Relaxed structures: ScAg

One point defect at a time was put into ScAg: Sc vacancy; Ag vacancy. The perfect cell has 32 atoms. Its lattice was held, and the atoms relaxed.

A neutral Sc vacancy in ScAg (Pm-3m), 32-atom cell, relaxed in r2SCAN (VASP):
{"group": "Fm-3m", "cell": {"a": 13.67}, "sites": [["Ag", "32f", 0.123, 0.123, 0.123], ["Ag", "32f", 0.1289, 0.1289, 0.3711], ["Sc", "4a", 0, 0, 0], ["Sc", "8c", 0.25, 0.25, 0.25], ["Sc", "24d", 0, 0.25, 0.25], ["Sc", "24e", 0, 0, 0.2573]]}

A neutral Sc vacancy in ScAg (Pm-3m), 32-atom cell, relaxed in PBEsol (Quantum ESPRESSO):
{"group": "Fm-3m", "cell": {"a": 13.522}, "sites": [["Ag", "32f", 0.1228, 0.1228, 0.1228], ["Ag", "32f", 0.1289, 0.1289, 0.3711], ["Sc", "4a", 0, 0, 0], ["Sc", "8c", 0.25, 0.25, 0.25], ["Sc", "24d", 0, 0.25, 0.25], ["Sc", "24e", 0, 0, 0.2576]]}

A neutral Ag vacancy in ScAg (Pm-3m), 32-atom cell, relaxed in r2SCAN (VASP):
{"group": "Fm-3m", "cell": {"a": 13.67}, "sites": [["Ag", "4b", 0, 0, 0.5], ["Ag", "8c", 0.25, 0.25, 0.25], ["Ag", "24d", 0, 0.25, 0.25], ["Ag", "24e", 0, 0, 0.253], ["Sc", "32f", 0.1226, 0.1226, 0.1226], ["Sc", "32f", 0.1259, 0.1259, 0.3741]]}

A neutral Ag vacancy in ScAg (Pm-3m), 32-atom cell, relaxed in PBEsol (Quantum ESPRESSO):
{"group": "Fm-3m", "cell": {"a": 13.522}, "sites": [["Ag", "4b", 0, 0, 0.5], ["Ag", "8c", 0.25, 0.25, 0.25], ["Ag", "24d", 0, 0.25, 0.25], ["Ag", "24e", 0, 0, 0.2536], ["Sc", "32f", 0.1223, 0.1223, 0.1223], ["Sc", "32f", 0.126, 0.126, 0.374]]}
